Relaxed structures from a DFT study of C on O's site in HfO2 (P21/c); threefold O site

They can include metastable forms, forms that only their symmetry keeps from distorting, and reference structures, such as a clean host or a free molecule. Many lattices were held, and may come from another functional.

A supercell with the defect (1 C, 24 Hf and 47 O atoms, charge -2), relaxed in r2SCAN:
72
Lattice="5.95 -5.1583 -5.2013 5.95 5.1583 -5.2013 9.3195 0 5.1823" pbc="T T T"
Hf 12.845 0.248 -8.768
O 11.059 1.355 -7.951
O 11.677 -1.4 -7.727
O 8.412 0.83 -6.968
C 13.377 0.711 -6.821
Hf 10.206 -0.186 -6.74
Hf 15.183 -0.192 -6.721
Hf 7.281 -2.792 -6.279
Hf 12.344 2.338 -6.279
Hf 7.269 2.369 -6.269
O 9.003 -1.707 -6.031
O 8.994 3.414 -6.044
O 10.732 1.262 -5.28
O 15.896 1.264 -5.29
O 16.399 -1.264 -5.077
O 6.207 -1.24 -5.107
O 11.303 -1.249 -5.109
O 6.182 3.892 -5.109
O 8.021 -3.413 -4.417
O 7.981 1.747 -4.363
O 12.987 1.893 -4.23
Hf 9.733 -2.358 -4.139
Hf 14.82 -2.373 -4.141
Hf 9.745 2.799 -4.115
Hf 14.791 2.806 -4.128
Hf 6.832 0.205 -3.684
Hf 11.947 0.242 -3.727
Hf 17.018 0.219 -3.691
O 18.731 -0.851 -3.453
O 13.68 -0.804 -3.485
O 8.61 4.323 -3.469
O 8.562 -0.852 -3.424
O 10.378 -3.823 -2.718
O 5.267 1.306 -2.724
O 10.343 1.317 -2.703
O 15.436 1.338 -2.713
O 5.768 -1.328 -2.522
O 10.865 -1.329 -2.515
O 15.94 -1.329 -2.505
O 10.927 3.79 -2.532
O 12.655 -4.324 -1.76
O 7.546 0.811 -1.775
O 12.636 0.815 -1.777
O 2.49 0.851 -1.789
Hf 4.214 -0.219 -1.525
Hf 9.296 -0.226 -1.527
Hf 14.379 -0.212 -1.543
Hf 11.486 -2.802 -1.092
Hf 6.421 2.364 -1.092
Hf 11.486 2.368 -1.106
O 13.222 -1.737 -0.869
O 8.217 3.277 -0.863
O 13.221 3.415 -0.858
O 8.131 -1.7 -0.79
O 15.014 -3.875 -0.146
O 9.933 1.228 -0.108
O 15.01 1.234 -0.128
O 4.842 1.275 -0.128
O 5.286 -1.179 0.113
O 10.448 -1.246 0.088
O 12.216 -3.412 0.802
O 12.228 1.727 0.8
O 7.116 1.76 0.842
Hf 13.955 -2.369 1.049
Hf 13.956 2.797 1.05
Hf 5.973 0.209 1.528
Hf 11.072 0.213 1.499
O 7.749 -0.773 1.769
O 12.789 -0.846 1.751
O 9.516 1.333 2.478
O 10.011 -1.332 2.689
Hf 8.45 -0.206 3.689

A supercell with the defect (1 C, 48 Hf and 95 O atoms, charge -2), relaxed in r2SCAN:
144
Lattice="-4.2297 10.3166 -5.1886 -4.2297 -10.3166 -5.1886 -6.8102 0 10.3962" pbc="T T T"
Hf -7.515 0.244 -8.741
O -8.679 -1.397 -7.706
O -6.861 -4.359 -6.953
C -6.977 0.716 -6.794
Hf -10.146 -0.186 -6.712
Hf -7.983 -2.796 -6.274
Hf -8.019 2.341 -6.251
O -6.189 -1.885 -6.047
O -6.292 3.479 -5.959
O -4.496 -9.042 -5.316
O -4.463 -3.933 -5.288
O -9.634 1.267 -5.252
O -4.443 1.266 -5.262
O -4.479 6.399 -5.295
O -9.056 -1.256 -5.092
O -7.283 6.899 -4.37
O -7.286 -3.415 -4.345
O -7.376 1.895 -4.204
Hf -5.551 -7.526 -4.115
Hf -10.624 -2.351 -4.118
Hf -5.541 -2.372 -4.12
Hf -5.571 2.8 -4.106
Hf -5.54 7.958 -4.114
Hf -3.344 -4.952 -3.67
Hf -8.436 -4.945 -3.668
Hf -8.407 0.241 -3.712
Hf -3.34 0.214 -3.672
Hf -8.434 5.388 -3.663
Hf -3.341 5.366 -3.677
O -6.68 -0.811 -3.458
O -6.721 -6.002 -3.412
O -11.79 -0.84 -3.412
O -6.691 4.368 -3.403
O -5.07 -8.961 -2.735
O -10.003 -3.826 -2.697
O -4.909 -3.828 -2.704
O -10.003 1.332 -2.681
O -4.916 1.324 -2.694
O -4.905 6.465 -2.705
O -4.418 -6.47 -2.499
O -9.489 -1.33 -2.505
O -4.415 -1.329 -2.478
O -9.506 3.833 -2.456
O -4.42 3.813 -2.492
O -7.711 -4.319 -1.766
O -2.605 -4.29 -1.783
O -12.781 0.844 -1.769
O -2.613 0.847 -1.773
O -7.724 0.807 -1.749
O -7.707 6.01 -1.748
Hf -5.975 -5.373 -1.509
Hf -11.054 -0.216 -1.515
Hf -5.981 -0.209 -1.517
Hf -5.974 4.951 -1.515
Hf -8.862 -2.791 -1.085
Hf -3.774 -2.787 -1.08
Hf -8.861 2.353 -1.072
Hf -3.779 2.358 -1.081
Hf -8.848 7.537 -1.062
O -7.148 -6.887 -0.815
O -12.207 -1.751 -0.827
O -7.129 -1.747 -0.836
O -2.066 -1.713 -0.816
O -7.136 3.417 -0.824
O -2.059 3.424 -0.833
O -7.13 8.599 -0.813
O -10.42 -3.913 -0.102
O -5.347 -3.875 -0.116
O -10.429 1.244 -0.091
O -5.358 1.251 -0.109
O -10.421 6.409 -0.093
O -5.336 6.41 -0.105
O -9.928 -6.403 0.118
O -9.914 -1.247 0.088
O -4.848 -1.235 0.114
O -9.931 3.909 0.132
O -4.848 3.913 0.108
O -4.912 -6.334 0.15
O -8.148 -8.563 0.84
O -13.218 -3.424 0.847
O -8.133 -3.42 0.823
O -13.205 1.739 0.804
O -8.135 1.736 0.831
O -3.077 1.748 0.815
O -8.128 6.898 0.838
Hf -6.402 -7.515 1.098
Hf -11.475 -2.365 1.091
Hf -6.404 -2.362 1.078
Hf -11.5 2.787 1.102
Hf -6.41 2.789 1.081
Hf -9.291 -4.94 1.532
Hf -9.3 0.201 1.534
Hf -4.193 0.215 1.53
Hf -9.294 5.378 1.535
O -12.593 -0.837 1.741
O -7.575 -5.997 1.797
O -2.493 -0.854 1.778
O -7.55 -0.835 1.77
O -12.656 4.306 1.804
O -7.567 4.315 1.78
O -10.872 -3.848 2.504
O -5.77 -3.82 2.494
O -10.833 1.332 2.507
O -5.771 1.333 2.492
O -10.852 6.5 2.505
O -10.355 -6.494 2.714
O -10.28 -1.378 2.666
O -5.272 -1.333 2.712
O -10.36 3.83 2.727
O -5.276 3.826 2.708
O -10.349 8.994 2.715
O -8.56 -4.296 3.422
O -8.549 0.846 3.425
O -3.483 0.83 3.434
O -8.566 5.996 3.435
Hf -11.924 -5.383 3.69
Hf -6.839 -5.37 3.693
Hf -11.984 -0.191 3.697
Hf -6.834 -0.216 3.68
Hf -11.931 4.936 3.704
Hf -6.839 4.942 3.683
Hf -9.724 -7.967 4.133
Hf -9.734 -2.782 4.124
Hf -9.724 2.354 4.135
Hf -4.622 2.358 4.116
Hf -9.725 7.54 4.138
O -7.997 -6.878 4.388
O -7.991 -1.73 4.385
O -7.989 3.421 4.38
O -6.195 1.245 5.087
O -10.786 -6.41 5.305
O -10.766 -1.264 5.342
O -5.697 -1.247 5.309
O -10.772 3.911 5.317
O -10.804 9.044 5.295
O -8.978 -3.437 6.022
O -8.961 1.716 6.025
Hf -7.27 -2.361 6.285
Hf -7.255 2.792 6.279
Hf -5.056 0.218 6.715
O -8.421 -0.851 6.991
O -8.42 4.304 6.973
O -6.62 1.326 7.685
Hf -7.683 -0.211 8.902

A supercell with the defect (1 C, 24 Hf and 47 O atoms, charge -2), relaxed in HSE06:
72
Lattice="5.9533 -5.1465 -5.1997 5.9533 5.1465 -5.1997 9.3196 0 5.1751" pbc="T T T"
Hf 12.854 0.248 -8.762
O 11.074 1.347 -7.955
O 11.677 -1.394 -7.726
O 8.424 0.84 -6.981
C 13.393 0.721 -6.831
Hf 10.211 -0.185 -6.742
Hf 15.19 -0.193 -6.725
Hf 7.288 -2.785 -6.277
Hf 12.354 2.334 -6.28
Hf 7.275 2.364 -6.268
O 14.167 -1.866 -6.054
O 9.001 -1.691 -6.018
O 8.992 3.418 -6.033
O 10.746 1.261 -5.285
O 15.911 1.262 -5.295
O 16.4 -1.263 -5.077
O 6.204 -1.238 -5.106
O 11.302 -1.246 -5.11
O 6.178 3.881 -5.111
O 8.033 -3.418 -4.43
O 7.993 1.731 -4.378
O 12.998 1.881 -4.245
Hf 9.735 -2.353 -4.143
Hf 14.825 -2.368 -4.146
Hf 9.749 2.794 -4.121
Hf 14.797 2.8 -4.136
Hf 6.838 0.206 -3.684
Hf 11.953 0.244 -3.729
Hf 17.026 0.219 -3.694
O 13.678 -0.813 -3.477
O 8.607 4.299 -3.457
O 8.559 -0.86 -3.415
O 18.73 -0.861 -3.445
O 10.391 -3.816 -2.723
O 5.277 1.303 -2.727
O 10.355 1.313 -2.71
O 15.449 1.333 -2.72
O 5.763 -1.322 -2.523
O 10.861 -1.325 -2.517
O 15.938 -1.324 -2.508
O 10.925 3.783 -2.535
O 12.669 -4.3 -1.779
O 7.557 0.822 -1.792
O 12.648 0.825 -1.794
O 2.5 0.862 -1.804
Hf 14.382 -0.211 -1.551
Hf 4.214 -0.218 -1.529
Hf 9.298 -0.224 -1.534
Hf 11.492 -2.795 -1.095
Hf 6.425 2.36 -1.093
Hf 11.492 2.363 -1.109
O 13.218 -1.72 -0.862
O 13.217 3.422 -0.85
O 8.128 -1.682 -0.783
O 15.025 -3.862 -0.158
O 9.945 1.228 -0.116
O 15.022 1.234 -0.137
O 4.851 1.275 -0.133
O 5.279 -1.175 0.111
O 10.444 -1.244 0.084
O 12.228 -3.417 0.783
O 7.127 1.743 0.824
O 12.24 1.711 0.779
Hf 13.958 -2.364 1.039
Hf 13.959 2.792 1.041
Hf 5.977 0.209 1.525
Hf 11.077 0.213 1.493
O 12.784 -0.856 1.756
O 7.745 -0.783 1.775
O 9.527 1.329 2.468
O 10.007 -1.327 2.682
Hf 8.451 -0.205 3.679

A supercell with the defect (1 C, 24 Hf and 47 O atoms, charge -2), relaxed in PBEsol:
72
Lattice="5.9388 -5.1564 -5.1834 5.9388 5.1564 -5.1834 9.2859 0 5.1461" pbc="T T T"
Hf 12.806 0.245 -8.744
O 11.038 1.367 -7.923
O 11.659 -1.408 -7.721
O 8.399 0.817 -6.931
C 13.292 0.637 -6.75
Hf 10.208 -0.189 -6.721
Hf 15.144 -0.194 -6.701
Hf 7.267 -2.792 -6.255
Hf 12.308 2.327 -6.265
Hf 7.256 2.363 -6.249
O 8.997 -1.722 -6.029
O 8.983 3.403 -6.035
O 10.693 1.267 -5.26
O 15.848 1.264 -5.279
O 11.283 -1.251 -5.109
O 16.361 -1.256 -5.085
O 6.202 -1.234 -5.103
O 6.179 3.898 -5.097
O 7.985 -3.385 -4.373
O 7.953 1.774 -4.331
O 12.944 1.92 -4.214
Hf 14.79 -2.37 -4.142
Hf 9.716 -2.348 -4.132
Hf 9.726 2.809 -4.104
Hf 14.758 2.808 -4.13
Hf 6.814 0.212 -3.675
Hf 16.974 0.224 -3.694
Hf 11.923 0.25 -3.739
O 13.661 -0.786 -3.505
O 18.695 -0.831 -3.476
O 8.602 4.36 -3.478
O 8.553 -0.826 -3.439
O 10.337 -3.817 -2.706
O 5.251 1.308 -2.709
O 10.314 1.319 -2.698
O 15.395 1.341 -2.713
O 5.763 -1.329 -2.528
O 10.847 -1.327 -2.53
O 15.908 -1.331 -2.522
O 10.899 3.791 -2.54
O 12.612 -4.337 -1.757
O 2.479 0.836 -1.766
O 7.516 0.784 -1.757
O 12.6 0.804 -1.781
Hf 14.346 -0.215 -1.56
Hf 4.212 -0.224 -1.525
Hf 9.279 -0.232 -1.536
Hf 11.448 -2.803 -1.104
Hf 6.404 2.358 -1.096
Hf 11.448 2.361 -1.12
O 13.191 -1.749 -0.901
O 8.217 3.242 -0.893
O 13.193 3.399 -0.89
O 8.125 -1.739 -0.831
O 14.967 -3.877 -0.156
O 9.903 1.222 -0.113
O 14.964 1.234 -0.141
O 4.825 1.269 -0.122
O 5.283 -1.182 0.096
O 10.422 -1.243 0.066
O 12.173 -3.393 0.793
O 12.183 1.742 0.791
O 7.086 1.782 0.844
Hf 13.92 -2.358 1.019
Hf 13.918 2.798 1.021
Hf 5.946 0.217 1.512
Hf 11.032 0.217 1.48
O 12.757 -0.83 1.713
O 7.735 -0.749 1.725
O 9.482 1.336 2.463
O 9.983 -1.333 2.655
Hf 8.425 -0.208 3.656
